Relaxed structures: HfNi12Al3

The amount of Ag in HfNi12Al3 was varied, by putting it in place of one Ni atom (site 3 of 5) in cells of 64, 32 and 16 atoms. In each cell the atoms and the lattice relaxed.

HfNi12Al3 (P4/mmm), spin-polarized, relaxed in PBEsol:
{"group": "P4/mmm", "cell": {"a": 3.579, "c": 14.095}, "sites": [["Al", "1b", 0, 0, 0.5], ["Al", "2g", 0, 0, 0.2564], ["Hf", "1a", 0, 0, 0], ["Ni", "1c", 0.5, 0.5, 0], ["Ni", "1d", 0.5, 0.5, 0.5], ["Ni", "2h", 0.5, 0.5, 0.2558], ["Ni", "4i", 0, 0.5, 0.1341], ["Ni", "4i", 0, 0.5, 0.3776]]}

HfNi12Al3 (P4/mmm), spin-polarized, relaxed in r2SCAN (doubtful):
{"group": "P4/mmm", "cell": {"a": 3.589, "c": 14.118}, "sites": [["Al", "1b", 0, 0, 0.5], ["Al", "2g", 0, 0, 0.2565], ["Hf", "1a", 0, 0, 0], ["Ni", "1c", 0.5, 0.5, 0], ["Ni", "1d", 0.5, 0.5, 0.5], ["Ni", "2h", 0.5, 0.5, 0.2558], ["Ni", "4i", 0, 0.5, 0.1346], ["Ni", "4i", 0, 0.5, 0.3776]]}

HfNi12Al3 (P4/mmm), spin-polarized, relaxed in HSE06 (doubtful):
{"group": "P4/mmm", "cell": {"a": 3.605, "c": 14.157}, "sites": [["Al", "1b", 0, 0, 0.5], ["Al", "2g", 0, 0, 0.2557], ["Hf", "1a", 0, 0, 0], ["Ni", "1c", 0.5, 0.5, 0], ["Ni", "1d", 0.5, 0.5, 0.5], ["Ni", "2h", 0.5, 0.5, 0.2552], ["Ni", "4i", 0, 0.5, 0.1343], ["Ni", "4i", 0, 0.5, 0.3772]]}

Ag substituting for Ni (site 3 of 5) in HfNi12Al3 (P4/mmm), 2.08% Ag, spin-polarized, relaxed in PBEsol:
{"group": "I4mm", "cell": {"a": 7.186, "c": 28.23}, "sites": [["Ag", "2a", 0, 0, 0.3777], ["Al", "8c", 0.2425, 0.2425, 0.8783], ["Al", "8c", 0.2497, 0.2497, 0.0008], ["Al", "8c", 0.2499, 0.2499, 0.6218], ["Hf", "8c", 0.25, 0.25, 0.7492], ["Ni", "2a", 0, 0, 0.0007], ["Ni", "2a", 0, 0, 0.1222], ["Ni", "2a", 0, 0, 0.2501], ["Ni", "2a", 0, 0, 0.5002], ["Ni", "2a", 0, 0, 0.622], ["Ni", "2a", 0, 0, 0.7492], ["Ni", "2a", 0, 0, 0.878], ["Ni", "4b", 0, 0.5, 0.0011], ["Ni", "4b", 0, 0.5, 0.122], ["Ni", "4b", 0, 0.5, 0.2488], ["Ni", "4b", 0, 0.5, 0.378], ["Ni", "8d", 0, 0.2486, 0.8161], ["Ni", "8d", 0, 0.2491, 0.9398], ["Ni", "8d", 0, 0.2496, 0.5615], ["Ni", "8d", 0, 0.2498, 0.1825], ["Ni", "8d", 0, 0.2499, 0.0617], ["Ni", "8d", 0, 0.2499, 0.6825], ["Ni", "8d", 0, 0.2566, 0.4405], ["Ni", "8d", 0, 0.2578, 0.3153]]}

Ag substituting for Ni (site 3 of 5) in HfNi12Al3 (P4/mmm), 2.08% Ag, spin-polarized, relaxed in r2SCAN (doubtful):
{"group": "I4mm", "cell": {"a": 7.206, "c": 28.291}, "sites": [["Ag", "2a", 0, 0, 0.3778], ["Al", "8c", 0.2421, 0.2421, 0.8783], ["Al", "8c", 0.2497, 0.2497, 0.0007], ["Al", "8c", 0.2499, 0.2499, 0.6218], ["Hf", "8c", 0.25, 0.25, 0.7493], ["Ni", "2a", 0, 0, 0.0007], ["Ni", "2a", 0, 0, 0.1222], ["Ni", "2a", 0, 0, 0.2501], ["Ni", "2a", 0, 0, 0.5002], ["Ni", "2a", 0, 0, 0.622], ["Ni", "2a", 0, 0, 0.7492], ["Ni", "2a", 0, 0, 0.8781], ["Ni", "4b", 0, 0.5, 0.0011], ["Ni", "4b", 0, 0.5, 0.1221], ["Ni", "4b", 0, 0.5, 0.2487], ["Ni", "4b", 0, 0.5, 0.3781], ["Ni", "8d", 0, 0.2486, 0.8163], ["Ni", "8d", 0, 0.2492, 0.9399], ["Ni", "8d", 0, 0.2498, 0.5615], ["Ni", "8d", 0, 0.2498, 0.6822], ["Ni", "8d", 0, 0.2498, 0.1823], ["Ni", "8d", 0, 0.2498, 0.0616], ["Ni", "8d", 0, 0.2564, 0.4406], ["Ni", "8d", 0, 0.2579, 0.3155]]}

Ag substituting for Ni (site 3 of 5) in HfNi12Al3 (P4/mmm), 4.17% Ag, spin-polarized, relaxed in PBEsol:
{"group": "I4mm", "cell": {"a": 5.108, "c": 28.185}, "sites": [["Ag", "2a", 0, 0, 0.1279], ["Al", "4b", 0, 0.5, 0.1285], ["Al", "4b", 0, 0.5, 0.2515], ["Al", "4b", 0, 0.5, 0.3717], ["Hf", "4b", 0, 0.5, 0.4985], ["Ni", "2a", 0, 0, 0.2507], ["Ni", "2a", 0, 0, 0.3721], ["Ni", "2a", 0, 0, 0.4978], ["Ni", "2a", 0, 0, 0.628], ["Ni", "2a", 0, 0, 0.752], ["Ni", "2a", 0, 0, 0.8718], ["Ni", "2a", 0, 0, 0.9994], ["Ni", "8c", 0.244, 0.244, 0.5646], ["Ni", "8c", 0.2447, 0.2447, 0.6913], ["Ni", "8c", 0.2494, 0.2494, 0.3119], ["Ni", "8c", 0.2495, 0.2495, 0.932]]}

Ag substituting for Ni (site 3 of 5) in HfNi12Al3 (P4/mmm), 4.17% Ag, spin-polarized, relaxed in r2SCAN (doubtful):
{"group": "I4mm", "cell": {"a": 5.123, "c": 28.246}, "sites": [["Ag", "2a", 0, 0, 0.128], ["Al", "4b", 0, 0.5, 0.1285], ["Al", "4b", 0, 0.5, 0.2513], ["Al", "4b", 0, 0.5, 0.3718], ["Hf", "4b", 0, 0.5, 0.4987], ["Ni", "2a", 0, 0, 0.2508], ["Ni", "2a", 0, 0, 0.3721], ["Ni", "2a", 0, 0, 0.4978], ["Ni", "2a", 0, 0, 0.6282], ["Ni", "2a", 0, 0, 0.7519], ["Ni", "2a", 0, 0, 0.8719], ["Ni", "2a", 0, 0, 0.9994], ["Ni", "8c", 0.2438, 0.2438, 0.5648], ["Ni", "8c", 0.2447, 0.2447, 0.6915], ["Ni", "8c", 0.2495, 0.2495, 0.3118], ["Ni", "8c", 0.2495, 0.2495, 0.9318]]}

Ag substituting for Ni (site 3 of 5) in HfNi12Al3 (P4/mmm), 8.33% Ag, spin-polarized, relaxed in PBEsol:
16
Lattice="3.6438 0 0 0 3.6438 0 0 0 14.0847" pbc="T T T"
Ni 1.822 0 1.756
Ni 0 1.822 1.756
Al 0 0 3.635
Ag 1.822 1.822 3.602
Ni 1.822 0 5.457
Ni 0 1.822 5.457
Al 0 0 7.136
Ni 1.822 1.822 7.115
Ni 1.822 0 8.804
Ni 0 1.822 8.804
Al 0 0 10.467
Ni 1.822 1.822 10.474
Ni 1.822 0 12.145
Ni 0 1.822 12.145
Hf 0 0 13.998
Ni 1.822 1.822 14.011

Ag substituting for Ni (site 3 of 5) in HfNi12Al3 (P4/mmm), 8.33% Ag, spin-polarized, relaxed in r2SCAN (doubtful):
16
Lattice="3.655 0 0 0 3.655 0 0 0 14.1197" pbc="T T T"
Ni 1.827 0 1.764
Ni 0 1.827 1.764
Al 0 0 3.642
Ag 1.827 1.827 3.616
Ni 1.827 0 5.476
Ni 0 1.827 5.476
Al 0 0 7.147
Ni 1.827 1.827 7.131
Ni 1.827 0 8.823
Ni 0 1.827 8.823
Al 0 0 10.495
Ni 1.827 1.827 10.5
Ni 1.827 0 12.168
Ni 0 1.827 12.168
Hf 0 0 14.037
Ni 1.827 1.827 14.047

Ag substituting for Ni (site 3 of 5) in HfNi12Al3 (P4/mmm), 8.33% Ag, spin-polarized, relaxed in HSE06 (doubtful):
16
Lattice="3.6759 0 0 0 3.6759 0 0 0 14.1036" pbc="T T T"
Ni 1.838 0 1.764
Ni 0 1.838 1.764
Al 0 0 3.628
Ag 1.838 1.838 3.606
Ni 1.838 0 5.461
Ni 0 1.838 5.461
Al 0 0 7.11
Ni 1.838 1.838 7.118
Ni 1.838 0 8.807
Ni 0 1.838 8.807
Al 0 0 10.494
Ni 1.838 1.838 10.497
Ni 1.838 0 12.165
Ni 0 1.838 12.165
Hf 0 0 14.047
Ni 1.838 1.838 14.038
